Trigonal CsNdSe2 from first principles

CsNdSe2 was modelled from CsNdS2 (R-3m) by replacing S by Se.

How was it computed?
Structure relaxed by PBEsol in the program VASP. Relaxed separately: the hybrid HSE06 (our DFT code) and the machine-learned potential SevenNet-l3i5.

Computing times, on virtual CPUs of a shared Intel Xeon server
Method | k-points | One run
PBEsol (VASP) | 11×11×11 | not given
r2SCAN0 (our DFT code) | 4×4×4 | 3 min on 16 CPUs
HSE06 (our DFT code) | 10×10×10 | 26 min on 16 CPUs
SevenNet-l3i5 | n/a | under 1 s on 1 CPU
One run is the wall time to compute the 4-atom cell from scratch, at fixed geometry with those k-points, plus any analysis of its bands, orbitals and charges, which differs between methods. Semilocal runs correct the energies, forces and stresses of r2SCAN0 (our DFT code) for a coarse k-mesh, and a single run's time leaves them out.

PBEsol: Without U the 4f levels lie too near the Fermi level. HSE06: An open 4f shell can settle in one of several states, which need not be the lowest. The spins were started parallel, and another order may lie lower.

Where are the atoms?
data_CsNdSe2
_symmetry_space_group_name_H-M 'R-3m'
_symmetry_Int_Tables_number 166
_cell_length_a 4.321
_cell_length_b 4.321
_cell_length_c 24.644
_cell_angle_alpha 90
_cell_angle_beta 90
_cell_angle_gamma 120
loop_
_atom_site_label
_atom_site_fract_x
_atom_site_fract_y
_atom_site_fract_z
Se1 0 0 0.2294
Cs1 0 0 0
Nd1 0 0 0.5

What does the calculation predict?
Method | Band gap (eV) | Formation energy (eV/atom) | Spin moment per atom (μB) | Volume per atom (Å³)
PBEsol | 0.00 | −1.685 | 0.75 | 33.20
HSE06 | 2.59 | n/a | 0.75 | 34.76
SevenNet-l3i5 | n/a | −1.741 | n/a | 35.44

It has no band gap in PBEsol. r2SCAN0 typically makes a semiconductor's gap 0.7 eV too wide. The hybrid r2SCAN0 in our DFT code disagrees on the band gap, giving 3.72 eV. PBEsol in our DFT code has no result, as its electronic state failed the program's own checks. PBEsol+U in our DFT code has no result, as its electronic state failed the program's own checks.

What is known of its stability?
At 0 K, SevenNet-l3i5 finds no imaginary vibration in a supercell of 16 atoms.